Relaxed structures: Ti2Mo3S10

Sheets with different numbers of layers were taken from layered Ti2Mo3S10, stacked as in the bulk. Each sheet stands free in vacuum, and its atoms and in-plane lattice relaxed.

Ti2Mo3S10 (Cm), relaxed in rVV10:
{"group": "Cm", "cell": {"a": 15.328, "b": 3.279, "c": 11.231, "beta": 96.27}, "sites": [["Mo", "2a", 0.2029, 0, 0.595], ["Mo", "2a", 0.2987, 0.5, 0.4011], ["Mo", "2a", 0.3952, 0, 0.2061], ["S", "2a", 0.0146, 0, 0.2227], ["S", "2a", 0.0503, 0, 0.6437], ["S", "2a", 0.1173, 0.5, 0.016], ["S", "2a", 0.1473, 0.5, 0.4457], ["S", "2a", 0.2222, 0, 0.8155], ["S", "2a", 0.2441, 0, 0.2495], ["S", "2a", 0.3209, 0.5, 0.619], ["S", "2a", 0.3451, 0.5, 0.0521], ["S", "2a", 0.4175, 0, 0.423], ["S", "2a", 0.4513, 0, 0.8475], ["Ti", "2a", 0.1052, 0.5, 0.7918], ["Ti", "2a", 0.4977, 0.5, 0.0013]]}

A sheet of Ti2Mo3S10 (Cm), 1 layer, relaxed in r2SCAN+D3(BJ):
15
Lattice="14.161 0.0029 0 -0.3682 3.2055 0 0 0 16.1355" pbc="T T F"
S 3.804 0.437 6.55
S 9.256 1.063 6.526
S 6.356 2.354 6.508
S 0.774 1.713 6.559
S 11.856 2.986 6.558
Mo 5.682 0.653 8.069
Mo 11.074 1.272 8.069
Ti 2.699 1.934 8.069
Mo 8.17 2.562 8.069
Ti 13.78 3.207 8.069
S 3.804 0.437 9.588
S 9.256 1.063 9.611
S 0.774 1.713 9.579
S 6.356 2.354 9.629
S 11.856 2.986 9.579

A sheet of Ti2Mo3S10 (Cm), 1 layer, relaxed in rVV10:
15
Lattice="14.3243 0.0018 0 -0.3728 3.2448 0 0 0 16.1355" pbc="T T F"
S 3.839 0.441 6.529
S 9.367 1.076 6.504
S 0.782 1.734 6.541
S 6.427 2.382 6.488
S 12 3.022 6.537
Mo 5.739 0.659 8.069
Mo 11.209 1.288 8.069
Ti 2.728 1.957 8.069
Mo 8.266 2.593 8.069
Ti 13.942 3.245 8.069
S 3.839 0.441 9.608
S 9.367 1.076 9.633
S 0.782 1.734 9.596
S 6.427 2.382 9.649
S 12 3.022 9.6

A sheet of Ti2Mo3S10 (Cm), 2 layers, relaxed in r2SCAN+D3(BJ):
30
Lattice="14.1622 0.0014 0 -0.3686 3.2087 0 0 0 22.1306" pbc="T T F"
S 3.82 0.439 6.537
S 9.263 1.064 6.535
S 0.789 1.716 6.547
S 6.369 2.357 6.532
S 11.854 2.987 6.548
Ti 13.788 3.209 8.035
Mo 5.683 0.653 8.083
Mo 11.086 1.274 8.07
Ti 2.732 1.939 8.056
Mo 8.186 2.566 8.083
S 0.779 1.715 9.547
S 3.799 0.436 9.588
S 9.279 1.066 9.615
S 6.364 2.357 9.626
S 11.877 2.99 9.562
S 11.202 1.287 12.513
S 13.746 3.205 12.515
S 5.628 0.646 12.583
S 2.558 1.919 12.555
S 8.271 2.576 12.558
Mo 1.763 0.203 14.05
Ti 7.56 0.869 14.091
Mo 13.026 1.496 14.053
Ti 4.464 2.138 14.076
Mo 10.155 2.792 14.055
S 5.62 0.646 15.588
S 11.209 1.288 15.608
S 2.534 1.917 15.574
S 8.285 2.577 15.602
S 13.741 3.204 15.598

A sheet of Ti2Mo3S10 (Cm), 2 layers, relaxed in rVV10:
30
Lattice="14.3395 0.0005 0 -0.3735 3.2508 0 0 0 22.1306" pbc="T T F"
S 3.855 0.443 6.501
S 9.376 1.077 6.497
S 0.793 1.738 6.512
S 6.441 2.387 6.496
S 12.002 3.026 6.506
Ti 2.76 1.964 8.039
Ti 13.954 3.25 8.009
Mo 5.744 0.66 8.069
Mo 11.227 1.29 8.051
Mo 8.284 2.599 8.068
S 0.783 1.737 9.544
S 3.835 0.441 9.593
S 9.395 1.079 9.621
S 6.437 2.386 9.633
S 12.029 3.029 9.565
S 11.343 1.303 12.51
S 2.602 1.946 12.546
S 13.926 3.247 12.506
S 5.702 0.655 12.585
S 8.368 2.608 12.562
Mo 1.797 0.206 14.062
Ti 7.658 0.88 14.12
Mo 13.196 1.516 14.067
Ti 4.524 2.167 14.093
Mo 10.281 2.828 14.073
S 5.692 0.654 15.624
S 11.356 1.305 15.646
S 2.576 1.943 15.609
S 8.389 2.611 15.646
S 13.923 3.246 15.633
